Relaxed structures: USb2

In USb2, every U atom was replaced by Y, La, Gd or Er. Each began in the structure of USb2, and the atoms and the lattice relaxed within its symmetry.

USb2 (P4/nmm), spin-polarized, relaxed in r2SCAN (VASP):
{"group": "P4/nmm", "origin": 2, "cell": {"a": 4.346, "c": 8.743}, "sites": [["Sb", "2a", 0.25, 0.75, 0], ["Sb", "2c", 0.25, 0.25, 0.3563], ["U", "2c", 0.25, 0.25, 0.718]]}

YSb2 (P4/nmm), unstable to distortion according to a learned potential, relaxed in PBEsol (VASP):
{"group": "P4/nmm", "origin": 2, "cell": {"a": 4.182, "c": 9.152}, "sites": [["Sb", "2a", 0.25, 0.75, 0], ["Sb", "2c", 0.25, 0.25, 0.3863], ["Y", "2c", 0.25, 0.25, 0.7328]]}

YSb2 (P4/nmm), unstable to distortion according to a learned potential, relaxed in r2SCAN (VASP):
{"group": "P4/nmm", "origin": 2, "cell": {"a": 4.227, "c": 9.33}, "sites": [["Sb", "2a", 0.25, 0.75, 0], ["Sb", "2c", 0.25, 0.25, 0.3857], ["Y", "2c", 0.25, 0.25, 0.7306]]}

LaSb2 (P4/nmm), relaxed in PBEsol (VASP):
{"group": "P4/nmm", "origin": 2, "cell": {"a": 4.518, "c": 8.594}, "sites": [["La", "2c", 0.25, 0.25, 0.7017], ["Sb", "2a", 0.25, 0.75, 0], ["Sb", "2c", 0.25, 0.25, 0.3278]]}

LaSb2 (P4/nmm), relaxed in r2SCAN (VASP) (doubtful: it relaxed to a cell whose proportions differ from the given one's by over 8%):
{"group": "P4/nmm", "origin": 2, "cell": {"a": 4.434, "c": 9.488}, "sites": [["La", "2c", 0.25, 0.25, 0.72], ["Sb", "2a", 0.25, 0.75, 0], ["Sb", "2c", 0.25, 0.25, 0.3698]]}
